Magnetic moments of SrCrGe2O7 (Cmcm)

The starting structure is that of SrTiSi2O7 (Cmcm), with Ti replaced by Cr, and Si replaced by Ge.

Method
VASP relaxed the atoms and the lattice in PBE+U, with PBE PAW potentials (O, Cr_pv, Ge_d, Sr_sv), a 520 eV cutoff, Gaussian smearing of 0.05 eV, U = 3.7 eV on Cr d and 5×5×3 k-points along the computed cell's own vectors. r2SCAN was run once at that geometry, with no U, from the same starting spins. Its potential for Cr has the 3p shell in the core. The spins are collinear and spin–orbit coupling is left out, so no moment has an orbital part. An atom's moment is the part within a sphere round it, so the atoms' moments needn't add up to the cell's. In a test, such moments on V to Ni lay typically 0.2 to 0.4 μB from measured ordered moments. In a test, a search of spin orders like the one below ended with antiparallel spins for three in four known antiferromagnets, and with parallel ones for seven in eight ferromagnets.

Computing times, on virtual CPUs of a shared Intel Xeon server
Method | k-points | Work | Runs | Total CPU time
PBE+U (VASP) | 5×5×3 | 1 cell of 22 atoms, relaxed | 3 | 1.7 h
r2SCAN (VASP) | 5×5×3 | 1 cell of 22 atoms, fixed geometry | 1 | 1.7 h
A total includes any relaxation, mostly from another method's geometry, and further runs for band edges, spin states, other properties or references, whose cells and meshes can differ.

A machine-learned potential finds that the relaxed structure, once disturbed, distorts and gains about 5 meV per atom or more. The PBE+U formation energy is against the pure elements, each relaxed by the same method but with no U on Cr. It includes the fitted corrections of Wang et al. (2021) that the Materials Project uses: −0.687 eV for each O and −1.999 eV for each Cr. In a test on known compounds, such values lay typically 0.05 eV per atom from measured enthalpies, and over 0.18 in one case of ten. It doesn't show whether the crystal is stable against other compounds.

Results
Net spin moment of the 22-atom cell: PBE+U gives 4.00 μB, r2SCAN gives 4.00 μB
Formation energy: PBE+U gives −2.262 eV/atom
Volume: PBE+U gives 14.42 Å³ per atom

In PBE+U the state given has parallel spins, and a gap at the computed k-points. Its spins started with sizes of 4 μB on Cr. The crystal was first relaxed from a start with parallel spins, and one other pattern of signs was then tried at that geometry. The first state is the one given. The other had antiparallel spins that cancel, and lay 186 meV per atom of Cr above it. An order that wasn't tried may lie lower. The relaxation kept the symmetry of the atoms and their starting spins. Any distortions of under 0.02 Å were then averaged out.

Structure
The crystal is orthorhombic (Cmcm). Its 22-atom cell in extended XYZ format, in Å:
22
Lattice="2.7589 -7.8439 0 2.7589 7.8439 0 0 0 7.3292" pbc="T T T"
O 2.759 -2.322 5.497
O 2.759 7.583 1.832
O 1.317 -2.504 0.48
O 1.317 -2.504 3.185
O 1.317 2.504 6.849
O 2.759 2.322 1.832
O 4.201 2.504 6.849
O 4.201 -2.504 0.48
O 2.759 0 3.665
O 4.201 2.504 4.144
O 4.201 -2.504 3.185
O 2.759 -7.583 5.497
O 1.317 2.504 4.144
O 2.759 0 0
Cr 2.759 5.927 1.832
Cr 2.759 -5.927 5.497
Ge 2.759 1.718 3.527
Ge 2.759 1.718 0.138
Ge 2.759 -1.718 7.191
Ge 2.759 -1.718 3.802
Sr 2.759 4.547 5.497
Sr 2.759 -4.547 1.832

Spin moments in μB, in the same order of atoms:
PBE+U: 0.00 −0.14 −0.01 −0.01 −0.01 0.00 −0.01 −0.01 0.00 −0.01 −0.01 −0.14 −0.01 0.00 2.12 2.12 0.01 0.01 0.01 0.01 0.00 0.00
r2SCAN: 0.01 −0.14 0.00 0.00 0.00 0.01 0.00 0.00 0.00 0.00 0.00 −0.14 0.00 0.00 2.04 2.04 0.02 0.02 0.02 0.02 0.00 0.00